Relaxed structures: LiF

In LiF, every Li atom was replaced by Na, Cu or Ag. Each began in the structure of LiF, and the atoms and the lattice relaxed within its symmetry.

CuF (P63/mmc), unstable to distortion according to a learned potential, relaxed in PBEsol (VASP):
{"group": "P6_3/mmc", "cell": {"a": 3.502, "c": 5.047}, "sites": [["Cu", "2c", "1/3", "2/3", 0.25], ["F", "2d", "1/3", "2/3", 0.75]]}

AgF (P63/mmc), unstable to distortion according to a learned potential, relaxed in PBEsol (VASP):
{"group": "P6_3/mmc", "cell": {"a": 4.096, "c": 4.811}, "sites": [["Ag", "2c", "1/3", "2/3", 0.25], ["F", "2d", "1/3", "2/3", 0.75]]}
